Monoclinic LiRuO3 from first principles

This crystal was built from KRuO3 (P21/c) by replacing K by Li.

PBEsol: plane-wave DFT (our DFT code), gave the structure
HSE06: hybrid DFT (VASP), at the PBEsol geometry

Computing times, on virtual CPUs of a shared AMD EPYC server
Method | k-points | One run
PBEsol (our DFT code) | 3×4×2 | 50 s on 1 CPU
r2SCAN (VASP) | 3×4×2 | not given
r2SCAN0 (VASP) | 2×2×1 | not given
HSE06 (VASP) | 2×2×1 | not given
One run is the wall time to compute the 20-atom cell from scratch, at fixed geometry with those k-points, plus any analysis of its bands, orbitals and charges, which differs between methods.

An atom moved by 1.2 Å as the cell relaxed, so its bonds may not be those that it was built with. The cell's proportions changed by 26% as it relaxed. Under PBEsol, the cell relaxed in another spin state than its last run found. The relaxed state has a net moment of 4.0 μB per cell, against 0.0, and lies 0.110 eV per cell higher. The last PBEsol run on this cell left a force of 0.47 eV/Å and a stress of 1.7 GPa, so it isn't at rest in the electronic state that this run found. In a related crystal, the band gap still moved on a denser k-mesh. The spins were started parallel, and another order may lie lower. A review of the runs doubts the band gap from HSE06 (VASP), as the k-points may have missed a band edge, or a crossing of bands.

The crystal is monoclinic (P21/c). Its primitive cell in extended XYZ format, in Å:
20
Lattice="5.6884 0 -0.2386 0 5.4278 0 -4.5744 0 9.6261" pbc="T T T"
O -3.841 1.298 8.512
O 4.955 4.13 0.875
O 2.668 4.012 5.688
O -1.554 1.416 3.699
O 0.828 2.94 3.497
O 0.286 2.488 5.89
O 2.573 0.226 1.077
O -1.459 5.202 8.311
O 1.294 0.22 3.717
O -0.18 5.208 5.671
O 2.107 2.934 0.858
O -0.993 2.494 8.53
Li -1.3 4.001 6.759
Li 2.414 1.427 2.628
Li 0.127 1.287 7.441
Li 0.987 4.141 1.946
Ru -0.005 1.361 4.432
Ru 1.119 4.067 4.955
Ru 3.406 4.075 0.142
Ru -2.292 1.353 9.245

Band gap (eV): PBEsol gives 0.09, HSE06 gives 2.10
Formation energy (eV/atom): PBEsol gives −1.233
Spin moment per atom (μB): PBEsol gives 0.00, HSE06 gives 0.20
Volume per atom (Å³): PBEsol gives 14.56

The PBEsol gap is so narrow that the bands may be crossed or inverted. r2SCAN0 typically makes a semiconductor's gap 0.7 eV too wide. The hybrid r2SCAN0 in the program VASP disagrees on the band gap, giving 3.32 eV. The machine-learned potential MACE-MPA-0+D3(BJ) has no result, as it relaxes the parent to another structure.